Crystal record: Mn2FeB2O6 (Pnnm)

The starting structure is that of Mn3B2O6 (Pnnm), with the Mn on one of its sites replaced by Fe.

VASP relaxed the atoms and the lattice in PBE+U, with PBE PAW potentials (B, O, Mn_pv, Fe_pv), a 520 eV cutoff, Gaussian smearing of 0.05 eV, U = 3.9 eV on Mn d, U = 5.3 eV on Fe d and 5×4×3 k-points along the computed cell's own vectors. r2SCAN was run once at that geometry, with no U, from the same starting spins. The spins are collinear and spin–orbit coupling is left out, so no moment has an orbital part. An atom's moment is the part within a sphere round it, so the atoms' moments needn't add up to the cell's. In a test, such moments on V to Ni lay typically 0.2 to 0.4 μB from measured ordered moments. In a test, a search of spin orders like the one below ended with antiparallel spins for three in four known antiferromagnets, and with parallel ones for seven in eight ferromagnets.

Computing times, on virtual CPUs of a shared Intel Xeon server
Method | k-points | Work | Runs | Total CPU time
PBE+U (VASP) | 5×4×3 | 1 cell of 22 atoms, relaxed | 6 | 3.4 h
r2SCAN (VASP) | 5×4×3 | 1 cell of 22 atoms, fixed geometry | 1 | 47 min
A total includes any relaxation, mostly from another method's geometry, and further runs for band edges, spin states, other properties or references, whose cells and meshes can differ.

The PBE+U formation energy is against the pure elements, each relaxed by the same method but with no U on Mn or Fe. It includes the fitted corrections of Wang et al. (2021) that the Materials Project uses: −0.687 eV for each O, −1.668 eV for each Mn and −2.256 eV for each Fe. In a test on known compounds, such values lay typically 0.05 eV per atom from measured enthalpies, and over 0.18 in one case of ten. It doesn't show whether the crystal is stable against other compounds.

The crystal is orthorhombic (Pnnm). Its 22-atom cell in extended XYZ format, in Å:
22
Lattice="4.6709 0 0 0 5.6816 0 0 0 8.864" pbc="T T T"
B 0.184 4.247 0
B 2.151 1.407 4.432
B 4.486 1.434 0
B 2.52 4.275 4.432
O 1.169 4.593 4.432
O 3.505 3.929 0
O 1.166 1.753 0
O 3.502 1.088 4.432
O 1.441 1.639 5.616
O 3.776 1.202 7.68
O 1.441 1.639 3.248
O 3.23 4.042 3.248
O 3.776 1.202 1.184
O 0.895 4.48 1.184
O 3.23 4.042 5.616
O 0.895 4.48 7.68
Mn 2.335 2.841 1.68
Mn 0 0 6.112
Mn 0 0 2.752
Mn 2.335 2.841 7.184
Fe 0 2.841 4.432
Fe 2.335 0 0

Spin moments in μB, in the same order of atoms:
PBE+U: 0.01 −0.01 0.01 −0.01 −0.05 0.05 0.05 −0.05 −0.02 0.02 −0.02 −0.02 0.02 0.02 −0.02 0.02 4.64 −4.64 −4.64 4.64 −3.74 3.74
r2SCAN: 0.00 0.00 0.00 0.00 −0.09 0.09 0.09 −0.09 −0.04 0.04 −0.04 −0.04 0.04 0.04 −0.04 0.04 4.57 −4.57 −4.57 4.57 −3.63 3.63

Net spin moment of the 22-atom cell: PBE+U gives 0.00 μB, r2SCAN gives 0.00 μB
Formation energy: PBE+U gives −2.349 eV/atom
Volume: PBE+U gives 10.69 Å³ per atom

In PBE+U the state given has antiparallel spins that cancel, and a gap at the computed k-points. Its spins started with sizes of 5 μB on Mn and 5 μB on Fe. The crystal was first relaxed from a start with parallel spins, and two other patterns of signs were then tried at that geometry. The lower lay 14 meV per atom of Fe or Mn below the first state, so it was relaxed in its turn and is the one given. The first had parallel spins, with a net moment of 28.00 μB for this cell. An order that wasn't tried may lie lower. The relaxation kept the symmetry of the atoms and their starting spins. Any distortions of under 0.02 Å were then averaged out.